Relaxed structures: PbBrI

One point defect at a time was put into PbBrI: Br interstitial; Pb interstitial; Cu interstitial. The perfect cell has 24 atoms. Its lattice was held, and the atoms relaxed.

PbBrI (R-3m), relaxed in r2SCAN+D3(BJ):
{"group": "R-3m", "cell": {"a": 4.514, "c": 39.943}, "sites": [["Br", "6c", 0, 0, 0.2932], ["I", "6c", 0, 0, 0.1189], ["Pb", "3a", 0, 0, 0], ["Pb", "3b", 0, 0, 0.5]]}

PbBrI (R-3m), relaxed in rVV10:
{"group": "R-3m", "cell": {"a": 4.542, "c": 39.376}, "sites": [["Br", "6c", 0, 0, 0.2916], ["I", "6c", 0, 0, 0.1171], ["Pb", "3a", 0, 0, 0], ["Pb", "3b", 0, 0, 0.5]]}

A neutral Br interstitial in PbBrI (R-3m), 24-atom cell, spin-polarized, relaxed in r2SCAN+D3(BJ):
{"group": "R3m", "cell": {"a": 9.027, "c": 39.943}, "sites": [["Br", "3a", 0, 0, 0.2111], ["Br", "3a", 0, 0, 0.795], ["Br", "3a", 0, 0, 0.891], ["Br", "9b", 0.0438, 0.5219, 0.7936], ["Br", "9b", 0.0693, 0.5346, 0.2002], ["I", "3a", 0, 0, 0.3858], ["I", "3a", 0, 0, 0.6227], ["I", "9b", 0.1671, 0.3342, 0.7163], ["I", "9b", 0.1696, 0.3392, 0.9551], ["Pb", "3a", 0, 0, 0.0011], ["Pb", "3a", 0, 0, 0.4822], ["Pb", "9b", 0.0005, 0.5002, 0.0033], ["Pb", "9b", 0.0092, 0.5046, 0.5061]]}

A neutral Br interstitial in PbBrI (R-3m), 24-atom cell, spin-polarized, relaxed in rVV10:
{"group": "R3m", "cell": {"a": 9.083, "c": 39.376}, "sites": [["Br", "3a", 0, 0, 0.2871], ["Br", "3a", 0, 0, 0.6082], ["Br", "3a", 0, 0, 0.7066], ["Br", "9b", 0.1894, 0.3787, 0.0412], ["Br", "9b", 0.2018, 0.4036, 0.6307], ["I", "3a", 0, 0, 0.113], ["I", "3a", 0, 0, 0.8794], ["I", "9b", 0.0002, 0.5001, 0.1153], ["I", "9b", 0.006, 0.503, 0.8799], ["Pb", "3a", 0, 0, 0.0198], ["Pb", "3a", 0, 0, 0.4985], ["Pb", "9b", 0.0012, 0.5006, 0.4969], ["Pb", "9b", 0.17, 0.3401, 0.3275]]}

A neutral Br interstitial in PbBrI (R-3m), 24-atom cell, spin-polarized, relaxed in r2SCAN+rVV10:
{"group": "R3m", "cell": {"a": 8.992, "c": 39.748}, "sites": [["Br", "3a", 0, 0, 0.2115], ["Br", "3a", 0, 0, 0.7946], ["Br", "3a", 0, 0, 0.891], ["Br", "9b", 0.0442, 0.5221, 0.7934], ["Br", "9b", 0.0702, 0.5351, 0.2005], ["I", "3a", 0, 0, 0.3862], ["I", "3a", 0, 0, 0.6223], ["I", "9b", 0.1672, 0.3344, 0.7167], ["I", "9b", 0.1697, 0.3395, 0.9547], ["Pb", "3a", 0, 0, 0.0009], ["Pb", "3a", 0, 0, 0.4819], ["Pb", "9b", 0.0005, 0.5002, 0.0033], ["Pb", "9b", 0.0098, 0.5049, 0.5063]]}

A neutral Pb interstitial in PbBrI (R-3m), 24-atom cell, relaxed in r2SCAN+D3(BJ):
25
Lattice="9.0273 0 0 4.5136 -7.8178 0 -4.5136 2.6059 -13.3143" pbc="T T T"
Pb -2.206 -1.206 -12.945
Pb 2.206 -1.446 -12.841
Br 2.103 -4.359 -11.857
Br 6.855 -4.204 -11.817
Br 4.423 0.204 -11.656
Br 0.094 0.182 -11.647
I 2.249 -1.3 -8.812
I 6.783 -1.1 -8.764
I 4.402 -5.206 -8.568
I 9.065 -5.233 -8.519
Pb -0.08 -2.53 -6.956
Pb 4.586 -2.534 -7.007
Pb 6.716 -6.437 -6.864
Pb 11.25 -6.368 -6.065
I 6.752 -3.9 -4.974
I 2.279 -3.469 -4.982
I 0.141 -0.119 -4.671
I 4.218 -0.132 -4.677
Pb 11.029 -6.609 -2.91
Br 6.695 -2.034 -1.587
Br 2.345 -1.623 -1.57
Br 4.385 -5.04 -1.516
Br 9.061 -4.788 -1.542
Pb 4.831 -0.006 -0.397
Pb 9.026 -0.136 -0.267

A neutral Pb interstitial in PbBrI (R-3m), 24-atom cell, relaxed in rVV10:
25
Lattice="9.0834 0 0 4.5417 -7.8665 0 -4.5417 2.6222 -13.1255" pbc="T T T"
Pb -2.264 -1.199 -12.822
Pb 2.239 -1.454 -12.614
Br 2.209 -4.343 -11.622
Br 6.839 -4.129 -11.505
Br 0.035 0.213 -11.432
Br 4.487 0.208 -11.429
I 2.254 -1.346 -8.736
I 6.812 -1.119 -8.665
I 4.424 -5.268 -8.524
I 9.154 -5.281 -8.495
Pb 4.606 -2.591 -6.865
Pb 8.999 -2.592 -6.833
Pb 2.236 1.356 -6.792
Pb 11.335 -6.476 -6.141
I 6.792 -3.968 -4.82
I 2.275 -3.567 -4.836
I 4.259 -0.154 -4.603
I 0.201 -0.145 -4.587
Pb 11.248 -6.665 -2.884
Br 4.514 -4.99 -1.564
Br 9.053 -4.891 -1.567
Br 6.779 -1.999 -1.602
Br 2.294 -1.515 -1.606
Pb 8.954 -0.051 -0.256
Pb 4.756 0.009 -0.291

A neutral Pb interstitial in PbBrI (R-3m), 24-atom cell, relaxed in r2SCAN+rVV10:
25
Lattice="8.9922 0 0 4.4961 -7.7875 0 -4.4961 2.5958 -13.2495" pbc="T T T"
Pb -2.202 -1.197 -12.859
Pb 2.199 -1.442 -12.765
Br 2.1 -4.355 -11.803
Br 6.828 -4.19 -11.744
Br 0.097 0.216 -11.585
Br 4.4 0.224 -11.596
I 2.238 -1.305 -8.79
I 6.757 -1.097 -8.756
I 4.384 -5.188 -8.535
I 9.031 -5.22 -8.484
Pb 4.571 -2.52 -6.974
Pb -0.086 -2.523 -6.927
Pb 6.688 -6.426 -6.824
Pb 11.208 -6.355 -6.041
I 2.268 -3.457 -4.96
I 6.724 -3.894 -4.937
I 0.147 -0.134 -4.62
I 4.205 -0.138 -4.637
Pb 11.021 -6.578 -2.892
Br 6.67 -2.032 -1.591
Br 2.335 -1.622 -1.57
Br 4.379 -4.99 -1.512
Br 9.023 -4.771 -1.528
Pb 4.795 0.002 -0.39
Pb 8.967 -0.129 -0.297

A neutral Cu interstitial in PbBrI (R-3m), 24-atom cell, relaxed in r2SCAN+D3(BJ):
25
Lattice="9.0273 0 0 4.5136 -7.8178 0 -4.5136 2.6059 -13.3143" pbc="T T T"
Pb 6.765 -1.416 -13.227
Pb 0.029 2.483 -13.235
Pb 4.486 2.484 -13.193
Br 0.036 -0.132 -11.652
Br 2.278 -3.956 -11.573
Br 6.752 -4.008 -11.606
Br 4.469 -0.15 -11.638
Cu 2.279 -3.982 -9.063
I 4.48 -5.322 -8.518
I 9.08 -5.3 -8.527
I 2.245 -1.414 -8.497
I 6.766 -1.411 -8.429
Pb 4.505 -2.716 -6.522
Pb 9.019 -2.707 -6.512
Pb 6.771 1.18 -6.51
Pb 2.27 1.22 -6.432
I 2.252 -4.017 -4.614
I 6.758 -3.982 -4.626
I 0.01 -0.109 -4.649
I 4.517 -0.127 -4.645
Br 4.484 -5.367 -1.512
Br 9.046 -5.352 -1.527
Br 2.24 -1.388 -1.486
Br 6.792 -1.349 -1.542
Pb 6.768 -3.979 -0.011

A neutral Cu interstitial in PbBrI (R-3m), 24-atom cell, relaxed in rVV10:
25
Lattice="9.0834 0 0 4.5417 -7.8665 0 -4.5417 2.6222 -13.1255" pbc="T T T"
Pb 0.032 2.498 -13.087
Pb 4.512 2.498 -13.061
Pb 6.809 -1.422 -13.012
Br 6.804 -4.062 -11.393
Br 2.283 -4.001 -11.437
Br 0.036 -0.107 -11.421
Br 4.497 -0.12 -11.411
Cu 2.288 -4.011 -8.874
I 4.556 -5.381 -8.435
I 9.084 -5.365 -8.441
I 2.26 -1.369 -8.425
I 6.81 -1.422 -8.391
Pb 4.535 -2.732 -6.43
Pb 9.077 -2.726 -6.42
Pb 6.814 1.183 -6.411
Pb 2.281 1.223 -6.278
I 2.267 -4.044 -4.483
I 6.803 -3.991 -4.478
I -0.01 -0.122 -4.49
I 4.561 -0.134 -4.487
Br 4.506 -5.365 -1.567
Br 9.11 -5.355 -1.574
Br 2.264 -1.433 -1.551
Br 6.825 -1.377 -1.621
Pb 6.809 -3.995 -0.018

A neutral Cu interstitial in PbBrI (R-3m), 24-atom cell, relaxed in r2SCAN+rVV10:
25
Lattice="8.9922 0 0 4.4961 -7.7875 0 -4.4961 2.5958 -13.2495" pbc="T T T"
Pb 6.741 -1.41 -13.186
Pb 0.027 2.472 -13.164
Pb 4.467 2.473 -13.116
Br 4.46 -0.17 -11.573
Br 0.032 -0.146 -11.586
Br 6.72 -3.97 -11.539
Br 2.27 -3.931 -11.511
Cu 2.259 -3.978 -8.999
I 4.478 -5.299 -8.49
I 9.02 -5.286 -8.504
I 2.242 -1.402 -8.46
I 6.744 -1.399 -8.401
Pb 4.496 -2.704 -6.486
Pb 8.987 -2.702 -6.482
Pb 6.743 1.19 -6.485
Pb 2.257 1.213 -6.385
I 2.248 -3.993 -4.57
I 6.739 -3.965 -4.578
I -0.005 -0.112 -4.617
I 4.508 -0.123 -4.606
Br 4.475 -5.368 -1.525
Br 9.009 -5.345 -1.541
Br 2.224 -1.361 -1.496
Br 6.766 -1.336 -1.545
Pb 6.743 -3.966 -0.023
